Relaxed structures: GaAl3N4

Films of GaAl3N4 with (010) faces were cut to different thicknesses. Each has the bulk's composition, and bare surfaces. Indices refer to the conventional cell of the ordered crystal (Cm). On the hexagonal axes of the simpler crystal in which Al and Ga aren't told apart, (010) is of the type {11-20}. The in-plane lattice was held at the bulk's, and all atoms relaxed.

GaAl3N4 (Cm), relaxed in PBEsol (Quantum ESPRESSO):
{"group": "Cm", "cell": {"a": 11.456, "b": 3.131, "c": 5.42, "beta": 118.23}, "sites": [["Al", "2a", 0.0015, 0.5, 0.8339], ["Al", "2a", 0.2501, 0, 0.9166], ["Al", "2a", 0.499, 0.5, 0.333], ["Ga", "2a", 0.2492, 0.5, 0.4165], ["N", "2a", 0.0556, 0.5, 0.223], ["N", "2a", 0.0607, 0, 0.7266], ["N", "2a", 0.3104, 0.5, 0.1376], ["N", "2a", 0.3134, 0, 0.6527]]}

The (010) surface of GaAl3N4 (Cm), 4.7 Å film, relaxed in PBEsol (Quantum ESPRESSO):
24
Lattice="10.0935 -0.0002 0 -0.0002 5.4197 0 0 0 16.1303" pbc="T T F"
N 4.379 0.907 6.522
N 9.49 0.933 6.499
N 1.852 4.507 6.457
N 6.911 4.475 6.494
Ga 7.663 0.745 6.643
Al 2.598 0.725 6.662
Al 0.077 4.679 6.666
Al 5.13 4.692 6.668
N 1.873 1.764 8.065
Al 4.994 1.816 8.065
N 6.9 1.843 8.065
Al 10.061 1.832 8.065
Ga 2.49 3.598 8.065
N 4.446 3.619 8.065
Al 7.528 3.61 8.065
N 9.452 3.625 8.065
Al 2.598 0.725 9.469
Ga 7.663 0.745 9.487
Al 0.077 4.679 9.464
Al 5.13 4.692 9.462
N 4.379 0.907 9.608
N 9.49 0.933 9.632
N 6.911 4.475 9.637
N 1.852 4.507 9.673

The (010) surface of GaAl3N4 (Cm), 6.3 Å film, relaxed in PBEsol (Quantum ESPRESSO):
32
Lattice="10.0935 -0.0002 0 -0.0002 5.4197 0 0 0 17.6955" pbc="T T F"
N 4.375 0.895 6.544
N 9.491 0.916 6.506
N 1.853 4.518 6.457
N 6.91 4.487 6.494
Al 2.603 0.72 6.714
Ga 7.671 0.744 6.683
Al 0.086 4.678 6.709
Al 5.141 4.697 6.715
Al 5.014 1.826 8.01
Al 10.078 1.832 8.008
Ga 2.509 3.594 7.992
Al 7.55 3.601 7.995
N 1.885 1.766 8.073
N 6.911 1.837 8.055
N 4.457 3.624 8.07
N 9.461 3.62 8.058
N 4.414 0.911 9.638
N 9.504 0.914 9.625
N 1.864 4.547 9.64
N 6.932 4.476 9.623
Al 2.503 0.891 9.701
Ga 7.556 0.884 9.704
Al 5.031 4.542 9.688
Al 10.06 4.535 9.686
Al 0.094 1.987 10.981
Al 5.133 1.968 10.987
Al 7.649 3.43 10.981
Ga 2.624 3.454 11.012
N 1.864 1.777 11.202
N 6.9 1.808 11.238
N 4.444 3.625 11.19
N 9.422 3.605 11.152

The (010) surface of GaAl3N4 (Cm), 7.8 Å film, relaxed in PBEsol (Quantum ESPRESSO):
40
Lattice="10.0935 -0.0002 0 -0.0002 5.4197 0 0 0 19.2606" pbc="T T F"
N 4.379 0.893 6.539
N 9.495 0.916 6.511
N 1.856 4.515 6.45
N 6.915 4.486 6.499
Al 2.604 0.72 6.692
Ga 7.675 0.744 6.669
Al 0.089 4.675 6.7
Al 5.143 4.693 6.702
Al 5.012 1.814 8.025
N 6.911 1.846 8.042
Al 10.081 1.826 8.027
Ga 2.509 3.602 8.006
Al 7.549 3.61 8.018
N 1.887 1.771 8.056
N 4.46 3.614 8.06
N 9.462 3.615 8.058
Al 2.516 0.895 9.63
N 4.433 0.919 9.63
Ga 7.563 0.904 9.63
N 9.522 0.932 9.63
N 1.881 4.53 9.63
Al 5.043 4.53 9.63
N 6.956 4.469 9.63
Al 10.07 4.529 9.63
N 1.887 1.771 11.205
Al 5.012 1.814 11.235
N 6.911 1.846 11.219
Al 10.081 1.826 11.234
N 4.46 3.614 11.2
Al 7.549 3.61 11.242
N 9.462 3.615 11.202
Ga 2.509 3.602 11.255
Al 2.604 0.72 12.568
Ga 7.675 0.744 12.592
Al 0.089 4.675 12.561
Al 5.143 4.693 12.558
N 4.379 0.893 12.721
N 9.495 0.916 12.75
N 1.856 4.515 12.81
N 6.915 4.486 12.762
